Crystal record: CdCo2SiO6 (P-3m1)

CdCo2SiO6 was modelled from CdMn2SiO6 (P-3m1; itself made from InMnO3 by substitution) by replacing Mn by Co.

Method
VASP relaxed the cell in PBEsol, with PBE PAW potentials (O, Si, Co, Cd), a 520 eV cutoff, Gaussian smearing of 0.1 eV. A copy was also relaxed with the machine-learned potential MACE-MPA-0.

Computing times, on virtual CPUs of a shared server
Method | k-points | One run
PBEsol (VASP) | 11×11×3 | 2.4 min on 1 CPU
MACE-MPA-0 | n/a | under 1 s on 1 CPU
One run is the wall time to compute the 10-atom cell from scratch, at fixed geometry with those k-points, plus any analysis of its bands, orbitals and charges, which differs between methods.

A machine-learned potential finds that this structure, once disturbed, distorts and gains at least 212 meV per atom. The density of states is a broadened average over interpolated bands, and can be 20% or more from the value at the Fermi level itself. The properties listed below are for a state with no moment on Co.

Structure
The crystal is trigonal (P-3m1). Its primitive cell in JSON:
{"lattice_angstrom": [[3.1766, 0.0, 0.0], [-1.5883, 2.751, 0.0], [0.0, 0.0, 11.2838]], "species": ["O", "O", "O", "O", "O", "O", "Si", "Co", "Co", "Cd"], "fractional": [[0.6667, 0.3333, 0.4383], [0.3333, 0.6667, 0.5617], [0.3333, 0.6667, 0.8864], [0.6667, 0.3333, 0.1136], [0.0, 0.0, 0.2992], [0.0, 0.0, 0.7008], [0.0, 0.0, 0.5], [0.6667, 0.3333, 0.2689], [0.3333, 0.6667, 0.7311], [0.0, 0.0, 0.0]]}

Properties
Formation energy (eV/atom): PBEsol gives −1.186
Volume per atom (Å³): PBEsol gives 9.86, MACE-MPA-0 gives 11.14
Density of states at E_F (states/eV per atom): PBEsol gives 0.52

It has no band gap in PBEsol, and the states at the Fermi level are mainly Co d and O p.

Stability
At 0 K, MACE-MPA-0 finds it unstable against strain.